Monoclinic Ir3SiGe from first principles

This crystal was derived from Ir3Si2 (P-3m1) by making a 1 + 1 superlattice of Si and Ge (11-20) planes.

How was it computed?
The geometry is from r2SCAN (VASP, 500 eV cutoff) under symmetry constraints. Single-point runs followed with the hybrid HSE06 (VASP). Values from the machine-learned potential PET-OMat-S follow a separate relaxation.

Computing times, on virtual CPUs of a shared AMD EPYC server
Method | k-points | One run
r2SCAN (VASP) | 8×6×5 | not given
r2SCAN (GPAW) | 8×6×5 | 7.7 min on 8 CPUs
rSCAN (GPAW) | 8×6×5 | 7.5 min on 8 CPUs
r2SCAN-L (VASP) | 8×6×5 | not given
HSE06 (VASP) | 8×6×6 | not given
PET-OMat-S | n/a | under 1 s on 1 CPU
One run is the wall time to compute the 10-atom cell from scratch, at fixed geometry with those k-points, plus any analysis of its bands, orbitals and charges, which differs between methods. HSE06 (VASP) takes its exact exchange from every second k-point along each axis.

HSE06 tends to make a metal's bands too wide and its moments too large, so a GGA is often nearer to measurement. The density of states is a broadened average over interpolated bands, and can be 20% or more from the value at the Fermi level itself.

Where are the atoms?
The crystal is monoclinic (P2/m). Its primitive cell in JSON:
{"lattice_angstrom": [[0.0, 0.0, 4.0312], [5.2397, 0.01, 0.0], [0.0136, 6.9973, 0.0]], "species": ["Ge", "Ge", "Si", "Si", "Ir", "Ir", "Ir", "Ir", "Ir", "Ir"], "fractional": [[0.0, 0.2104, 0.6657], [0.0, 0.7896, 0.3343], [0.5, 0.2057, 0.1658], [0.5, 0.7943, 0.8342], [0.0, 0.0, 0.0], [0.5, 0.0, 0.5], [0.0, 0.6785, 0.6743], [0.5, 0.6702, 0.1605], [0.0, 0.3215, 0.3257], [0.5, 0.3298, 0.8395]]}

What is known of its stability?
At 0 K, PET-OMat-S finds no imaginary vibration in a supercell of 40 atoms.

What does the calculation predict?
Formation energy (eV/atom): r2SCAN gives −0.427, PET-OMat-S gives −0.372
Volume per atom (Å³): r2SCAN gives 14.78, PET-OMat-S gives 15.08
Bulk modulus (GPa): PET-OMat-S gives 222
Density of states within 0.4 eV of E_F (states/eV per atom): r2SCAN gives 0.22, HSE06 gives 0.17

It has no band gap in r2SCAN, and the states at the Fermi level are mainly Ir d. It has none in HSE06 either.